Relaxed structures: InGaZnO4

In InGaZnO4, every Zn atom was replaced by Mg or Cd. Each began in the structure of InGaZnO4, and the atoms and the lattice relaxed within its symmetry.

InGaZnO4 (R3m), relaxed in MS2 (VASP):
{"group": "R3m", "cell": {"a": 3.312, "c": 25.768}, "sites": [["Ga", "3a", 0, 0, 0.7871], ["In", "3a", 0, 0, 0.0032], ["O", "3a", 0, 0, 0.1209], ["O", "3a", 0, 0, 0.2952], ["O", "3a", 0, 0, 0.7116], ["O", "3a", 0, 0, 0.8632], ["Zn", "3a", 0, 0, 0.2188]]}

InGaZnO4 (R3m), relaxed in LDA (CP2K):
{"group": "R3m", "cell": {"a": 3.299, "c": 25.579}, "sites": [["Ga", "3a", 0, 0, 0.7872], ["In", "3a", 0, 0, 0.0028], ["O", "3a", 0, 0, 0.1213], ["O", "3a", 0, 0, 0.2949], ["O", "3a", 0, 0, 0.7112], ["O", "3a", 0, 0, 0.8639], ["Zn", "3a", 0, 0, 0.2186]]}

InGaMgO4 (R3m), relaxed in PBEsol (VASP):
{"group": "R3m", "cell": {"a": 3.345, "c": 25.304}, "sites": [["Ga", "3a", 0, 0, 0.2123], ["In", "3a", 0, 0, 0.9981], ["Mg", "3a", 0, 0, 0.7845], ["O", "3a", 0, 0, 0.135], ["O", "3a", 0, 0, 0.2885], ["O", "3a", 0, 0, 0.7056], ["O", "3a", 0, 0, 0.8759]]}

InGaMgO4 (R3m), relaxed in MS2 (VASP):
{"group": "R3m", "cell": {"a": 3.338, "c": 25.201}, "sites": [["Ga", "3a", 0, 0, 0.2122], ["In", "3a", 0, 0, 0.998], ["Mg", "3a", 0, 0, 0.7848], ["O", "3a", 0, 0, 0.1351], ["O", "3a", 0, 0, 0.2881], ["O", "3a", 0, 0, 0.7058], ["O", "3a", 0, 0, 0.8758]]}

InGaMgO4 (R3m), relaxed in LDA (CP2K):
{"group": "R3m", "cell": {"a": 3.329, "c": 25.203}, "sites": [["Ga", "3a", 0, 0, 0.2125], ["In", "3a", 0, 0, 0.9978], ["Mg", "3a", 0, 0, 0.7842], ["O", "3a", 0, 0, 0.1353], ["O", "3a", 0, 0, 0.2887], ["O", "3a", 0, 0, 0.7053], ["O", "3a", 0, 0, 0.8762]]}

InGaCdO4 (R3m), relaxed in PBEsol (VASP):
{"group": "R3m", "cell": {"a": 3.383, "c": 27.108}, "sites": [["Cd", "3a", 0, 0, 0.2225], ["Ga", "3a", 0, 0, 0.7843], ["In", "3a", 0, 0, 0.0086], ["O", "3a", 0, 0, 0.1155], ["O", "3a", 0, 0, 0.3022], ["O", "3a", 0, 0, 0.7117], ["O", "3a", 0, 0, 0.8552]]}

InGaCdO4 (R3m), relaxed in MS2 (VASP):
{"group": "R3m", "cell": {"a": 3.38, "c": 27.104}, "sites": [["Cd", "3a", 0, 0, 0.7775], ["Ga", "3a", 0, 0, 0.2158], ["In", "3a", 0, 0, 0.991], ["O", "3a", 0, 0, 0.1454], ["O", "3a", 0, 0, 0.2879], ["O", "3a", 0, 0, 0.6975], ["O", "3a", 0, 0, 0.8847]]}

InGaCdO4 (R3m), relaxed in LDA (CP2K):
{"group": "R3m", "cell": {"a": 3.359, "c": 26.942}, "sites": [["Cd", "3a", 0, 0, 0.7774], ["Ga", "3a", 0, 0, 0.2157], ["In", "3a", 0, 0, 0.9915], ["O", "3a", 0, 0, 0.1446], ["O", "3a", 0, 0, 0.2884], ["O", "3a", 0, 0, 0.6978], ["O", "3a", 0, 0, 0.8845]]}

InGaCdO4 (R3m), held on the lattice of InGaZnO4, relaxed in PBEsol (VASP):
{"group": "R3m", "cell": {"a": 3.318, "c": 25.8}, "sites": [["Cd", "3a", 0, 0, 0.7775], ["Ga", "3a", 0, 0, 0.2159], ["In", "3a", 0, 0, 0.9915], ["O", "3a", 0, 0, 0.144], ["O", "3a", 0, 0, 0.2889], ["O", "3a", 0, 0, 0.6973], ["O", "3a", 0, 0, 0.8849]]}

InGaCdO4 (R3m), held on the lattice of InGaZnO4, relaxed in MS2 (VASP):
{"group": "R3m", "cell": {"a": 3.312, "c": 25.771}, "sites": [["Cd", "3a", 0, 0, 0.7776], ["Ga", "3a", 0, 0, 0.2159], ["In", "3a", 0, 0, 0.9911], ["O", "3a", 0, 0, 0.1446], ["O", "3a", 0, 0, 0.2884], ["O", "3a", 0, 0, 0.6972], ["O", "3a", 0, 0, 0.8851]]}

InGaCdO4 (R3m), held on the lattice of InGaZnO4, relaxed in LDA (CP2K):
{"group": "R3m", "cell": {"a": 3.299, "c": 25.579}, "sites": [["Cd", "3a", 0, 0, 0.7775], ["Ga", "3a", 0, 0, 0.2159], ["In", "3a", 0, 0, 0.9917], ["O", "3a", 0, 0, 0.1436], ["O", "3a", 0, 0, 0.2891], ["O", "3a", 0, 0, 0.6973], ["O", "3a", 0, 0, 0.8849]]}
